Relaxed structures: Ta4WMn5

Films of Ta4WMn5 were cut with (110) or (101) faces. Each has the bulk's composition, and bare surfaces. Indices refer to the conventional cell of the ordered crystal (P4/mmm). On the cubic axes of the simpler crystal in which Ta and W aren't told apart, (110) is of the type {110} and (101) is of the type {510}. The in-plane lattice was held at the bulk's, and all atoms relaxed.

Ta4WMn5 (P4/mmm), relaxed in PBEsol:
{"group": "P4/mmm", "cell": {"a": 3.013, "c": 15.07}, "sites": [["Mn", "1d", 0.5, 0.5, 0.5], ["Mn", "2h", 0.5, 0.5, 0.0965], ["Mn", "2h", 0.5, 0.5, 0.2979], ["Ta", "2g", 0, 0, 0.1992], ["Ta", "2g", 0, 0, 0.3997], ["W", "1a", 0, 0, 0]]}

The (110) surface of Ta4WMn5 (P4/mmm), 8.5 Å film, relaxed in r2SCAN:
40
Lattice="15.1647 0 0 0 4.2867 0 0 0 19.392" pbc="T T F"
Ta 3 2.143 6.442
Ta 12.165 2.143 6.442
Ta 6.054 2.143 6.46
Ta 9.11 2.143 6.46
Mn 4.517 0 6.62
Mn 7.582 0 6.61
Mn 10.648 0 6.62
W 0 2.143 6.566
Mn 1.423 0 6.689
Mn 13.742 0 6.689
W 0 0 8.621
Ta 3.035 0 8.598
Ta 6.062 0 8.596
Ta 9.102 0 8.596
Ta 12.13 0 8.598
Mn 1.466 2.143 8.628
Mn 4.519 2.143 8.603
Mn 7.582 2.143 8.605
Mn 10.645 2.143 8.603
Mn 13.699 2.143 8.628
Mn 1.466 0 10.764
Mn 4.519 0 10.789
Mn 7.582 0 10.787
Mn 10.645 0 10.789
Mn 13.699 0 10.764
W 0 2.143 10.771
Ta 3.035 2.143 10.794
Ta 6.062 2.143 10.796
Ta 9.102 2.143 10.796
Ta 12.13 2.143 10.794
Mn 1.423 2.143 12.703
Mn 13.742 2.143 12.703
W 0 0 12.826
Mn 4.517 2.143 12.772
Mn 7.582 2.143 12.782
Mn 10.648 2.143 12.772
Ta 6.054 0 12.932
Ta 9.11 0 12.932
Ta 3 0 12.95
Ta 12.165 0 12.95

The (110) surface of Ta4WMn5 (P4/mmm), 8.5 Å film, relaxed in PBEsol:
40
Lattice="15.07 0 0 0 4.2613 0 0 0 19.392" pbc="T T F"
Ta 2.982 2.131 6.461
Ta 6.014 2.131 6.479
Ta 9.056 2.131 6.479
Ta 12.088 2.131 6.461
Mn 4.49 0 6.64
Mn 7.535 0 6.633
Mn 10.58 0 6.64
W 0 2.131 6.586
Mn 1.418 0 6.699
Mn 13.652 0 6.699
W 0 0 8.63
Ta 3.015 0 8.605
Ta 6.024 0 8.605
Ta 9.046 0 8.605
Ta 12.055 0 8.605
Mn 1.464 2.131 8.635
Mn 4.493 2.131 8.612
Mn 7.535 2.131 8.614
Mn 10.577 2.131 8.612
Mn 13.606 2.131 8.635
Mn 1.464 0 10.757
Mn 4.493 0 10.78
Mn 7.535 0 10.778
Mn 10.577 0 10.78
Mn 13.606 0 10.757
W 0 2.131 10.762
Ta 3.015 2.131 10.787
Ta 6.024 2.131 10.787
Ta 9.046 2.131 10.787
Ta 12.055 2.131 10.787
Mn 1.418 2.131 12.693
Mn 13.652 2.131 12.693
W 0 0 12.806
Mn 4.49 2.131 12.752
Mn 7.535 2.131 12.759
Mn 10.58 2.131 12.752
Ta 2.982 0 12.931
Ta 6.014 0 12.913
Ta 9.056 0 12.913
Ta 12.088 0 12.931

The (101) surface of Ta4WMn5 (P4/mmm), 11.8 Å film, relaxed in r2SCAN:
40
Lattice="15.4647 0 0 0 3.0312 0 0 0 24.2489" pbc="T T F"
Ta 8.878 0 6.62
Mn 0.872 1.516 6.744
Ta 11.913 0 7.199
Mn 4.126 1.516 7.23
W 14.822 0 7.691
Mn 7.339 1.516 7.694
Ta 2.387 0 8.141
Mn 10.159 1.516 8.283
Ta 5.364 0 8.712
Mn 13.061 1.516 8.917
Ta 8.323 0 9.51
Mn 0.481 1.516 9.465
Mn 3.544 1.516 10.018
Ta 11.298 0 10.111
W 14.259 0 10.644
Mn 6.55 1.516 10.65
Ta 1.79 0 11.159
Mn 9.544 1.516 11.285
Ta 4.771 0 11.757
Mn 12.54 1.516 11.871
Mn 15.417 1.516 12.378
Ta 7.721 0 12.492
Mn 2.948 1.516 12.964
Ta 10.703 0 13.09
W 13.697 0 13.604
Mn 5.942 1.516 13.599
Ta 1.194 0 14.138
Mn 8.948 1.516 14.231
Ta 4.17 0 14.738
Mn 12.012 1.516 14.783
Mn 14.896 1.516 15.332
Ta 7.128 0 15.537
Mn 2.333 1.516 15.966
Ta 10.105 0 16.108
W 13.135 0 16.558
Mn 5.154 1.516 16.555
Mn 8.366 1.516 17.019
Ta 0.579 0 17.05
Mn 11.62 1.516 17.505
Ta 3.614 0 17.629

The (101) surface of Ta4WMn5 (P4/mmm), 11.8 Å film, relaxed in PBEsol:
40
Lattice="15.3683 0 0 0 3.0132 0 0 0 24.2489" pbc="T T F"
Ta 8.848 0 6.655
Mn 0.856 1.507 6.787
Ta 11.817 0 7.206
Mn 4.106 1.507 7.274
W 14.705 0 7.723
Mn 7.296 1.507 7.71
Ta 2.37 0 8.157
Mn 10.091 1.507 8.32
Ta 5.346 0 8.739
Mn 12.97 1.507 8.933
Ta 8.276 0 9.53
Mn 0.48 1.507 9.47
Mn 3.531 1.507 10.019
Ta 11.228 0 10.132
W 14.169 0 10.657
Mn 6.506 1.507 10.654
Ta 1.78 0 11.153
Mn 9.477 1.507 11.299
Ta 4.739 0 11.756
Mn 12.452 1.507 11.88
Mn 15.331 1.507 12.369
Ta 7.675 0 12.493
Mn 2.938 1.507 12.95
Ta 10.634 0 13.096
W 13.614 0 13.592
Mn 5.908 1.507 13.595
Ta 1.186 0 14.117
Mn 8.884 1.507 14.23
Ta 4.138 0 14.718
Mn 11.935 1.507 14.779
Mn 14.812 1.507 15.316
Ta 7.068 0 15.51
Mn 2.323 1.507 15.929
Ta 10.044 0 16.092
W 13.077 0 16.526
Mn 5.118 1.507 16.538
Ta 0.597 0 17.043
Mn 8.308 1.507 16.975
Mn 11.558 1.507 17.461
Ta 3.566 0 17.594
